Relaxed structures: Ta2MoCo

Films of Ta2MoCo with (110) faces were cut to different thicknesses. Each has the bulk's composition, and bare surfaces. The in-plane lattice was held at the bulk's, and all atoms relaxed.

The (110) surface of Ta2MoCo (Fm-3m), 4.5 Å film, spin-polarized, relaxed in PBE (Quantum ESPRESSO):
8
Lattice="4.4623 0 0 0 6.3106 0 0 0 15.2296" pbc="T T F"
Mo 2.231 0 6.52
Ta 0 1.622 6.617
Ta 0 4.688 6.617
Co 2.231 3.155 6.716
Co 0 0 8.513
Ta 2.231 1.533 8.613
Ta 2.231 4.777 8.613
Mo 0 3.155 8.709

The (110) surface of Ta2MoCo (Fm-3m), 6.7 Å film, spin-polarized, relaxed in PBE (Quantum ESPRESSO):
12
Lattice="4.4623 0 0 0 6.3106 0 0 0 17.4593" pbc="T T F"
Mo 2.231 0 6.531
Ta 0 1.592 6.553
Ta 0 4.718 6.553
Co 2.231 3.155 6.71
Co 0 0 8.73
Ta 2.231 1.532 8.73
Mo 0 3.155 8.73
Ta 2.231 4.778 8.73
Co 2.231 3.155 10.75
Mo 2.231 0 10.928
Ta 0 1.592 10.906
Ta 0 4.718 10.906

The (110) surface of Ta2MoCo (Fm-3m), 8.9 Å film, spin-polarized, relaxed in PBE (Quantum ESPRESSO):
16
Lattice="4.4623 0 0 0 6.3106 0 0 0 19.689" pbc="T T F"
Mo 2.231 0 6.546
Ta 0 1.595 6.554
Ta 0 4.715 6.554
Co 2.231 3.155 6.704
Co 0 0 8.728
Ta 2.231 1.558 8.695
Mo 0 3.155 8.738
Ta 2.231 4.753 8.695
Mo 2.231 0 10.951
Ta 0 1.597 10.994
Co 2.231 3.155 10.961
Ta 0 4.713 10.994
Co 0 0 12.985
Ta 2.231 1.56 13.135
Mo 0 3.155 13.143
Ta 2.231 4.75 13.135
